Relaxed structures: ScZrRuIn

In ScZrRuIn, every Zr atom was replaced by Ti, Nb, Hf or Ta. Each began in the structure of ScZrRuIn, and the atoms and the lattice relaxed within its symmetry.

ScZrRuIn (P4mm), relaxed in PBEsol (GPAW):
{"group": "P4mm", "cell": {"a": 3.21, "c": 7.34}, "sites": [["In", "1b", 0.5, 0.5, 0.7175], ["Ru", "1b", 0.5, 0.5, 0.2093], ["Sc", "1a", 0, 0, 0.9996], ["Zr", "1a", 0, 0, 0.4286]]}

ScZrRuIn (P4mm), relaxed in AM05 (VASP):
{"group": "P4mm", "cell": {"a": 3.212, "c": 7.357}, "sites": [["In", "1b", 0.5, 0.5, 0.717], ["Ru", "1b", 0.5, 0.5, 0.2096], ["Sc", "1a", 0, 0, 0.0003], ["Zr", "1a", 0, 0, 0.4281]]}

ScZrRuIn (P4mm), relaxed in BEEF-vdW (VASP):
{"group": "P4mm", "cell": {"a": 3.265, "c": 7.474}, "sites": [["In", "1b", 0.5, 0.5, 0.7171], ["Ru", "1b", 0.5, 0.5, 0.2086], ["Sc", "1a", 0, 0, 0.0012], ["Zr", "1a", 0, 0, 0.428]]}

ScZrRuIn (P4mm), relaxed in SCAN (VASP):
{"group": "P4mm", "cell": {"a": 3.242, "c": 7.355}, "sites": [["In", "1b", 0.5, 0.5, 0.7177], ["Ru", "1b", 0.5, 0.5, 0.2107], ["Sc", "1a", 0, 0, 0.9975], ["Zr", "1a", 0, 0, 0.4291]]}

ScZrRuIn (P4mm), relaxed in r2SCANh (VASP):
{"group": "P4mm", "cell": {"a": 3.251, "c": 7.343}, "sites": [["In", "1b", 0.5, 0.5, 0.7178], ["Ru", "1b", 0.5, 0.5, 0.2081], ["Sc", "1a", 0, 0, 0.9992], ["Zr", "1a", 0, 0, 0.4299]]}

ScZrRuIn (P4mm), relaxed in HSE06 (VASP):
{"group": "P4mm", "cell": {"a": 3.245, "c": 7.36}, "sites": [["In", "1b", 0.5, 0.5, 0.7171], ["Ru", "1b", 0.5, 0.5, 0.2081], ["Sc", "1a", 0, 0, 0.0005], ["Zr", "1a", 0, 0, 0.4293]]}

ScTiRuIn (P4mm), relaxed in PBEsol (GPAW):
{"group": "P4mm", "cell": {"a": 3.127, "c": 7.161}, "sites": [["In", "1b", 0.5, 0.5, 0.6957], ["Ru", "1b", 0.5, 0.5, 0.2344], ["Sc", "1a", 0, 0, 0.9988], ["Ti", "1a", 0, 0, 0.4261]]}

ScTiRuIn (P4mm), relaxed in BEEF-vdW (VASP):
{"group": "P4mm", "cell": {"a": 3.177, "c": 7.292}, "sites": [["In", "1b", 0.5, 0.5, 0.6955], ["Ru", "1b", 0.5, 0.5, 0.2338], ["Sc", "1a", 0, 0, 0.0008], ["Ti", "1a", 0, 0, 0.425]]}

ScTiRuIn (P4mm), relaxed in SCAN (VASP):
{"group": "P4mm", "cell": {"a": 3.159, "c": 7.172}, "sites": [["In", "1b", 0.5, 0.5, 0.6951], ["Ru", "1b", 0.5, 0.5, 0.2353], ["Sc", "1a", 0, 0, 0.9975], ["Ti", "1a", 0, 0, 0.4271]]}

ScTiRuIn (P4mm), relaxed in HSE06 (VASP):
{"group": "P4mm", "cell": {"a": 3.166, "c": 7.105}, "sites": [["In", "1b", 0.5, 0.5, 0.6907], ["Ru", "1b", 0.5, 0.5, 0.2378], ["Sc", "1a", 0, 0, 0.9976], ["Ti", "1a", 0, 0, 0.4289]]}

ScNbRuIn (P4mm), relaxed in PBEsol (GPAW):
{"group": "P4mm", "cell": {"a": 3.056, "c": 7.752}, "sites": [["In", "1b", 0.5, 0.5, 0.702], ["Nb", "1a", 0, 0, 0.4242], ["Ru", "1b", 0.5, 0.5, 0.223], ["Sc", "1a", 0, 0, 0.0058]]}

ScNbRuIn (P4mm), relaxed in BEEF-vdW (VASP):
{"group": "P4mm", "cell": {"a": 3.107, "c": 7.885}, "sites": [["In", "1b", 0.5, 0.5, 0.7017], ["Nb", "1a", 0, 0, 0.4234], ["Ru", "1b", 0.5, 0.5, 0.2219], ["Sc", "1a", 0, 0, 0.008]]}

ScNbRuIn (P4mm), relaxed in SCAN (VASP):
{"group": "P4mm", "cell": {"a": 3.077, "c": 7.788}, "sites": [["In", "1b", 0.5, 0.5, 0.7031], ["Nb", "1a", 0, 0, 0.4239], ["Ru", "1b", 0.5, 0.5, 0.2213], ["Sc", "1a", 0, 0, 0.0067]]}

ScHfRuIn (P4mm), relaxed in PBEsol (GPAW):
{"group": "P4mm", "cell": {"a": 3.202, "c": 7.32}, "sites": [["Hf", "1a", 0, 0, 0.4278], ["In", "1b", 0.5, 0.5, 0.7148], ["Ru", "1b", 0.5, 0.5, 0.2141], ["Sc", "1a", 0, 0, 0.9983]]}

ScHfRuIn (P4mm), relaxed in BEEF-vdW (VASP):
{"group": "P4mm", "cell": {"a": 3.248, "c": 7.467}, "sites": [["Hf", "1a", 0, 0, 0.4262], ["In", "1b", 0.5, 0.5, 0.714], ["Ru", "1b", 0.5, 0.5, 0.2151], ["Sc", "1a", 0, 0, 0.9997]]}

ScHfRuIn (P4mm), relaxed in SCAN (VASP):
{"group": "P4mm", "cell": {"a": 3.219, "c": 7.309}, "sites": [["Hf", "1a", 0, 0, 0.4278], ["In", "1b", 0.5, 0.5, 0.7133], ["Ru", "1b", 0.5, 0.5, 0.2172], ["Sc", "1a", 0, 0, 0.9967]]}

ScHfRuIn (P4mm), relaxed in r2SCANh (VASP):
{"group": "P4mm", "cell": {"a": 3.245, "c": 7.224}, "sites": [["Hf", "1a", 0, 0, 0.4308], ["In", "1b", 0.5, 0.5, 0.7141], ["Ru", "1b", 0.5, 0.5, 0.2141], ["Sc", "1a", 0, 0, 0.996]]}

ScHfRuIn (P4mm), relaxed in HSE06 (VASP):
{"group": "P4mm", "cell": {"a": 3.24, "c": 7.258}, "sites": [["Hf", "1a", 0, 0, 0.43], ["In", "1b", 0.5, 0.5, 0.7144], ["Ru", "1b", 0.5, 0.5, 0.2129], ["Sc", "1a", 0, 0, 0.9976]]}

ScTaRuIn (P4mm), relaxed in PBEsol (GPAW):
{"group": "P4mm", "cell": {"a": 3.054, "c": 7.783}, "sites": [["In", "1b", 0.5, 0.5, 0.7021], ["Ru", "1b", 0.5, 0.5, 0.2243], ["Sc", "1a", 0, 0, 0.0049], ["Ta", "1a", 0, 0, 0.4237]]}

ScTaRuIn (P4mm), relaxed in AM05 (VASP):
{"group": "P4mm", "cell": {"a": 3.052, "c": 7.805}, "sites": [["In", "1b", 0.5, 0.5, 0.7011], ["Ru", "1b", 0.5, 0.5, 0.2255], ["Sc", "1a", 0, 0, 0.0056], ["Ta", "1a", 0, 0, 0.4228]]}

ScTaRuIn (P4mm), relaxed in BEEF-vdW (VASP):
{"group": "P4mm", "cell": {"a": 3.1, "c": 7.933}, "sites": [["In", "1b", 0.5, 0.5, 0.7015], ["Ru", "1b", 0.5, 0.5, 0.2243], ["Sc", "1a", 0, 0, 0.0068], ["Ta", "1a", 0, 0, 0.4224]]}

ScTaRuIn (P4mm), relaxed in SCAN (VASP):
{"group": "P4mm", "cell": {"a": 3.063, "c": 7.83}, "sites": [["In", "1b", 0.5, 0.5, 0.7006], ["Ru", "1b", 0.5, 0.5, 0.2275], ["Sc", "1a", 0, 0, 0.0046], ["Ta", "1a", 0, 0, 0.4223]]}

ScTaRuIn (P4mm), held on the lattice of ScZrRuIn, relaxed in r2SCAN (VASP):
{"group": "P4mm", "cell": {"a": 3.249, "c": 7.408}, "sites": [["In", "1b", 0.5, 0.5, 0.6962], ["Ru", "1b", 0.5, 0.5, 0.2351], ["Sc", "1a", 0, 0, 0.9991], ["Ta", "1a", 0, 0, 0.4247]]}

ScTaRuIn (P4mm), held on the lattice of ScZrRuIn, relaxed in PBEsol (GPAW):
{"group": "P4mm", "cell": {"a": 3.21, "c": 7.336}, "sites": [["In", "1b", 0.5, 0.5, 0.6994], ["Ru", "1b", 0.5, 0.5, 0.2307], ["Sc", "1a", 0, 0, 0.9997], ["Ta", "1a", 0, 0, 0.4252]]}

ScTaRuIn (P4mm), held on the lattice of ScZrRuIn, relaxed in BEEF-vdW (VASP):
{"group": "P4mm", "cell": {"a": 3.265, "c": 7.471}, "sites": [["In", "1b", 0.5, 0.5, 0.6988], ["Ru", "1b", 0.5, 0.5, 0.2308], ["Sc", "1a", 0, 0, 0.0019], ["Ta", "1a", 0, 0, 0.4235]]}

ScTaRuIn (P4mm), held on the lattice of ScZrRuIn, relaxed in SCAN (VASP):
{"group": "P4mm", "cell": {"a": 3.243, "c": 7.349}, "sites": [["In", "1b", 0.5, 0.5, 0.6947], ["Ru", "1b", 0.5, 0.5, 0.2407], ["Sc", "1a", 0, 0, 0.9949], ["Ta", "1a", 0, 0, 0.4247]]}
